Relaxed structures: AgGaSTe

In AgGaSTe, every Ag atom was replaced by Li, Na or Au. Each began in the structure of AgGaSTe, and the atoms and the lattice relaxed within its symmetry.

AgGaSTe (Cc), relaxed in PBEsol (our DFT code):
{"group": "Cc", "cell": {"a": 8.427, "b": 8.441, "c": 6.903, "beta": 125.35}, "sites": [["Ag", "4a", 0.0008, 0.1504, 0.0019], ["Ga", "4a", 0.4618, 0.1099, 0.0015], ["S", "4a", 0.3607, 0.1078, 0.2502], ["Te", "4a", 0.3416, 0.3704, 0.7534]]}

AgGaSTe (Cc), relaxed in BLYP (VASP):
{"group": "Cc", "cell": {"a": 8.823, "b": 8.843, "c": 7.178, "beta": 125.48}, "sites": [["Ag", "4a", 0.4987, 0.3539, 0.5019], ["Ga", "4a", 0.4626, 0.1097, 0.0014], ["S", "4a", 0.3652, 0.105, 0.251], ["Te", "4a", 0.3384, 0.3662, 0.7527]]}

AgGaSTe (Cc), relaxed in OFR2 (VASP):
{"group": "Cc", "cell": {"a": 8.465, "b": 8.486, "c": 6.876, "beta": 125.57}, "sites": [["Ag", "4a", 0.0001, 0.1496, 0.0016], ["Ga", "4a", 0.4624, 0.1102, 0.0016], ["S", "4a", 0.3623, 0.1056, 0.2502], ["Te", "4a", 0.3401, 0.3688, 0.7537]]}

LiGaSTe (Cc), relaxed in PBEsol (our DFT code):
{"group": "Cc", "cell": {"a": 8.394, "b": 8.432, "c": 6.722, "beta": 125.72}, "sites": [["Ga", "4a", 0.4602, 0.111, 0.0018], ["Li", "4a", 0.0065, 0.1554, 0.0012], ["S", "4a", 0.3571, 0.1098, 0.2529], ["Te", "4a", 0.3412, 0.3726, 0.7511]]}

LiGaSTe (Cc), relaxed in BLYP (VASP):
{"group": "Cc", "cell": {"a": 8.636, "b": 8.656, "c": 6.999, "beta": 125.44}, "sites": [["Ga", "4a", 0.4598, 0.1112, 0.001], ["Li", "4a", 0.0066, 0.1557, 0.0029], ["S", "4a", 0.358, 0.1105, 0.2527], ["Te", "4a", 0.3405, 0.3721, 0.7506]]}

NaGaSTe (Cc), relaxed in r2SCAN (our DFT code):
{"group": "Cc", "cell": {"a": 9.348, "b": 9.798, "c": 6.412, "beta": 131.05}, "sites": [["Ga", "4a", 0.4659, 0.11, 0.0076], ["Na", "4a", 0.4953, 0.3548, 0.4674], ["S", "4a", 0.3781, 0.0883, 0.2649], ["Te", "4a", 0.3256, 0.3485, 0.7672]]}

NaGaSTe (Cc), relaxed in HSE06 (our DFT code):
{"group": "Cc", "cell": {"a": 9.376, "b": 9.664, "c": 6.512, "beta": 130.53}, "sites": [["Ga", "4a", 0.4648, 0.1103, 0.0048], ["Na", "4a", 0.0007, 0.1461, 0.9813], ["S", "4a", 0.3773, 0.0886, 0.2597], ["Te", "4a", 0.322, 0.3494, 0.7612]]}

AuGaSTe (Cc), relaxed in PBEsol (our DFT code):
{"group": "Cc", "cell": {"a": 9.017, "b": 8.813, "c": 6.67, "beta": 131.88}, "sites": [["Au", "4a", 0.1104, 0.2378, 0.0376], ["Ga", "4a", 0.4877, 0.1183, 0.9742], ["S", "4a", 0.1345, 0.4267, 0.2983], ["Te", "4a", 0.1025, 0.1047, 0.6828]]}

AuGaSTe (Cc), relaxed in BLYP (VASP):
{"group": "Cc", "cell": {"a": 9.346, "b": 9.716, "c": 6.938, "beta": 128.0}, "sites": [["Au", "4a", 0.3902, 0.2431, 0.4655], ["Ga", "4a", 0.0106, 0.3807, 0.5231], ["S", "4a", 0.3853, 0.0663, 0.2269], ["Te", "4a", 0.3789, 0.3701, 0.7915]]}

AuGaSTe (Cc), relaxed in OFR2 (VASP):
{"group": "Cc", "cell": {"a": 9.026, "b": 8.969, "c": 6.651, "beta": 131.84}, "sites": [["Au", "4a", 0.3898, 0.258, 0.4638], ["Ga", "4a", 0.0115, 0.3818, 0.5242], ["S", "4a", 0.368, 0.0717, 0.203], ["Te", "4a", 0.3956, 0.3895, 0.8161]]}

NaGaSTe (Cc), held on the lattice of AgGaSTe, relaxed in PBEsol (our DFT code):
{"group": "Cc", "cell": {"a": 8.427, "b": 8.441, "c": 6.902, "beta": 125.36}, "sites": [["Ga", "4a", 0.464, 0.1293, 0.9916], ["Na", "4a", 0.0276, 0.2348, 0.0513], ["S", "4a", 0.3347, 0.0587, 0.1924], ["Te", "4a", 0.3386, 0.3983, 0.7718]]}

NaGaSTe (Cc), held on the lattice of AgGaSTe, relaxed in BLYP (VASP):
{"group": "Cc", "cell": {"a": 8.823, "b": 8.844, "c": 7.179, "beta": 125.48}, "sites": [["Ga", "4a", 0.4628, 0.1135, 0.0003], ["Na", "4a", 0.0059, 0.164, 0.0047], ["S", "4a", 0.3651, 0.0884, 0.2419], ["Te", "4a", 0.3311, 0.367, 0.7602]]}

NaGaSTe (Cc), held on the lattice of AgGaSTe, relaxed in r2SCAN (our DFT code):
{"group": "Cc", "cell": {"a": 8.559, "b": 8.592, "c": 6.909, "beta": 125.75}, "sites": [["Ga", "4a", 0.4658, 0.1189, 0.9985], ["Na", "4a", 0.0083, 0.1864, 0.0142], ["S", "4a", 0.3543, 0.0752, 0.2227], ["Te", "4a", 0.3365, 0.3787, 0.7717]]}

NaGaSTe (Cc), held on the lattice of AgGaSTe, relaxed in OFR2 (VASP):
{"group": "Cc", "cell": {"a": 8.464, "b": 8.486, "c": 6.877, "beta": 125.57}, "sites": [["Ga", "4a", 0.4678, 0.1235, 0.997], ["Na", "4a", 0.0123, 0.2063, 0.0262], ["S", "4a", 0.3445, 0.0668, 0.2075], ["Te", "4a", 0.3403, 0.3889, 0.7764]]}

NaGaSTe (Cc), held on the lattice of AgGaSTe, relaxed in HSE06 (our DFT code):
{"group": "Cc", "cell": {"a": 8.592, "b": 8.611, "c": 6.927, "beta": 125.71}, "sites": [["Ga", "4a", 0.4652, 0.1171, 0.999], ["Na", "4a", 0.0072, 0.1785, 0.0107], ["S", "4a", 0.3583, 0.0793, 0.229], ["Te", "4a", 0.3343, 0.3746, 0.7684]]}
